Trigonal Tl14Fe2O9 from first principles

The starting structure is that of Na14Mn2O9 (P3), with Mn replaced by Fe, and Na replaced by Tl.

Method
VASP relaxed the atoms and the lattice in PBE+U, with PBE PAW potentials (O, Fe_pv, Tl_d), a 520 eV cutoff, Gaussian smearing of 0.05 eV, U = 5.3 eV on Fe d and 3×3×3 k-points along the computed cell's own vectors. r2SCAN was run once at that geometry, with no U, from the same starting spins. The spins are collinear and spin–orbit coupling is left out, so no moment has an orbital part. An atom's moment is the part within a sphere round it, so the atoms' moments needn't add up to the cell's. In a test, such moments on V to Ni lay typically 0.2 to 0.4 μB from measured ordered moments. In a test, a search of spin orders like the one below ended with antiparallel spins for three in four known antiferromagnets, and with parallel ones for seven in eight ferromagnets.

Computing times, on virtual CPUs of a shared server
Method | k-points | Work | Runs | Total CPU time
PBE+U (VASP) | 3×3×3 | 1 cell of 25 atoms, relaxed | 6 | 4.1 h
r2SCAN (VASP) | 3×3×3 | 1 cell of 25 atoms, fixed geometry | 1 | 90 min
A total includes any relaxation, mostly from another method's geometry, and further runs for band edges, spin states, other properties or references, whose cells and meshes can differ.

A machine-learned potential finds that the relaxed structure, once disturbed, distorts and gains about 26 meV per atom or more. The atoms moved far, or the cell changed much in shape, as it relaxed. So its bonds may not be those of the starting structure. In a metal, r2SCAN tends to overstate moments. The PBE+U formation energy is against the pure elements, each relaxed by the same method but with no U on Fe. It includes the fitted corrections of Wang et al. (2021) that the Materials Project uses: −0.687 eV for each O and −2.256 eV for each Fe. In a test on known compounds, such values lay typically 0.05 eV per atom from measured enthalpies, and over 0.18 in one case of ten. It doesn't show whether the crystal is stable against other compounds.

Structure
The crystal is trigonal (P3). Its 25-atom cell in JSON:
{"lattice_angstrom": [[9.1336, 0.0, 0.0], [-4.5668, 7.9099, 0.0], [0.0, 0.0, 8.1721]], "species": ["O", "O", "O", "O", "O", "O", "O", "O", "O", "Fe", "Fe", "Tl", "Tl", "Tl", "Tl", "Tl", "Tl", "Tl", "Tl", "Tl", "Tl", "Tl", "Tl", "Tl", "Tl"], "fractional": [[0.3333, 0.6667, 0.0232], [0.6667, 0.3333, 0.0097], [0.0, 0.0, 0.8814], [0.8935, 0.4752, 0.6955], [0.5248, 0.4183, 0.6955], [0.5817, 0.1065, 0.6955], [0.1054, 0.5487, 0.3411], [0.4513, 0.5567, 0.3411], [0.4433, 0.8946, 0.3411], [0.3333, 0.6667, 0.2521], [0.6667, 0.3333, 0.7759], [0.0, 0.0, 0.1575], [0.0, 0.0, 0.6056], [0.121, 0.4256, 0.593], [0.5744, 0.6954, 0.593], [0.3046, 0.879, 0.593], [0.873, 0.5897, 0.4387], [0.4103, 0.2832, 0.4387], [0.7168, 0.127, 0.4387], [0.6636, 0.5939, 0.1168], [0.4061, 0.0697, 0.1168], [0.9303, 0.3364, 0.1168], [0.2978, 0.367, 0.9131], [0.633, 0.9308, 0.9131], [0.0692, 0.7022, 0.9131]]}

Spin moments in μB, in the same order of atoms:
PBE+U: 0.18 0.14 0.00 0.12 0.12 0.12 0.11 0.11 0.11 4.17 4.18 0.00 0.00 0.01 0.01 0.01 0.01 0.01 0.01 0.01 0.01 0.01 0.01 0.01 0.01
r2SCAN: 0.25 0.19 0.00 0.16 0.16 0.16 0.15 0.15 0.15 3.94 3.95 0.00 0.00 0.00 0.00 0.00 0.01 0.01 0.01 0.00 0.00 0.00 0.00 0.00 0.00

Results
Net spin moment of the 25-atom cell: PBE+U gives 9.91 μB, r2SCAN gives 9.82 μB
Formation energy: PBE+U gives −0.835 eV/atom
Volume: PBE+U gives 23.62 Å³ per atom

In PBE+U the state given has parallel spins, and no gap or one of under 0.1 eV. Its spins started with sizes of 5 μB on Fe. The crystal was first relaxed from a start with parallel spins, and one other pattern of signs was then tried at that geometry. The first state is the one given. The other had antiparallel spins that cancel, and lay within 1 meV per atom of Fe of it, above or below. So small a difference leaves the true order open. The relaxation kept the symmetry of the atoms and their starting spins. Any distortions of under 0.02 Å were then averaged out.